Relaxed structures: GaBi3

In GaBi3, a fraction x of the Bi atoms was replaced by Mg. Every composition used one cell of 8 atoms with 6 of these sites, and the atoms and the lattice relaxed.

GaBi3 (Pm-3m), relaxed in r2SCAN (VASP):
{"group": "Pm-3m", "cell": {"a": 4.885}, "sites": [["Bi", "3c", 0, 0.5, 0.5], ["Ga", "1a", 0, 0, 0]]}

GaBi3 (Pm-3m), relaxed in PBEsol (VASP):
{"group": "Pm-3m", "cell": {"a": 4.821}, "sites": [["Bi", "3c", 0, 0.5, 0.5], ["Ga", "1a", 0, 0, 0]]}

GaBi3 (Pm-3m), relaxed in BEEF-vdW (VASP):
{"group": "Pm-3m", "cell": {"a": 4.979}, "sites": [["Bi", "3c", 0, 0.5, 0.5], ["Ga", "1a", 0, 0, 0]]}

GaMgBi2 (P4/mmm), relaxed in r2SCAN (VASP):
{"group": "P4/mmm", "cell": {"a": 4.856, "c": 4.452}, "sites": [["Bi", "2e", 0, 0.5, 0.5], ["Ga", "1a", 0, 0, 0], ["Mg", "1c", 0.5, 0.5, 0]]}

GaMgBi2 (P4/mmm), relaxed in PBEsol (VASP):
{"group": "P4/mmm", "cell": {"a": 4.81, "c": 4.422}, "sites": [["Bi", "2e", 0, 0.5, 0.5], ["Ga", "1a", 0, 0, 0], ["Mg", "1c", 0.5, 0.5, 0]]}

GaMgBi2 (P4/mmm), relaxed in BEEF-vdW (VASP):
{"group": "P4/mmm", "cell": {"a": 4.941, "c": 4.543}, "sites": [["Bi", "2e", 0, 0.5, 0.5], ["Ga", "1a", 0, 0, 0], ["Mg", "1c", 0.5, 0.5, 0]]}

Ga2Mg3Bi3 (Fmmm), unstable to distortion according to a learned potential, relaxed in PBEsol (VASP):
{"group": "Fmmm", "cell": {"a": 8.624, "b": 9.093, "c": 9.955}, "sites": [["Bi", "4b", 0, 0, 0.5], ["Bi", "8d", 0.25, 0, 0.25], ["Ga", "8e", 0.25, 0.25, 0], ["Mg", "4a", 0, 0, 0], ["Mg", "8c", 0, 0.25, 0.25]]}

Ga2Mg3Bi3 (Fmmm), unstable to distortion according to a learned potential, relaxed in BEEF-vdW (VASP):
{"group": "Fmmm", "cell": {"a": 8.875, "b": 9.264, "c": 10.209}, "sites": [["Bi", "4b", 0, 0, 0.5], ["Bi", "8d", 0.25, 0, 0.25], ["Ga", "8e", 0.25, 0.25, 0], ["Mg", "4a", 0, 0, 0], ["Mg", "8c", 0, 0.25, 0.25]]}

Ga2Mg5Bi (I4/mmm), relaxed in PBEsol (VASP):
{"group": "I4/mmm", "cell": {"a": 6.247, "c": 8.767}, "sites": [["Bi", "2b", 0, 0, 0.5], ["Ga", "4c", 0, 0.5, 0], ["Mg", "2a", 0, 0, 0], ["Mg", "8f", 0.25, 0.25, 0.25]]}

Ga2Mg5Bi (I4/mmm), relaxed in BEEF-vdW (VASP):
{"group": "I4/mmm", "cell": {"a": 6.363, "c": 8.897}, "sites": [["Bi", "2b", 0, 0, 0.5], ["Ga", "4c", 0, 0.5, 0], ["Mg", "2a", 0, 0, 0], ["Mg", "8f", 0.25, 0.25, 0.25]]}

GaMg3 (Pm-3m), relaxed in r2SCAN (VASP):
{"group": "Pm-3m", "cell": {"a": 4.303}, "sites": [["Ga", "1a", 0, 0, 0], ["Mg", "3c", 0, 0.5, 0.5]]}

GaMg3 (Pm-3m), relaxed in BEEF-vdW (VASP):
{"group": "Pm-3m", "cell": {"a": 4.364}, "sites": [["Ga", "1a", 0, 0, 0], ["Mg", "3c", 0, 0.5, 0.5]]}
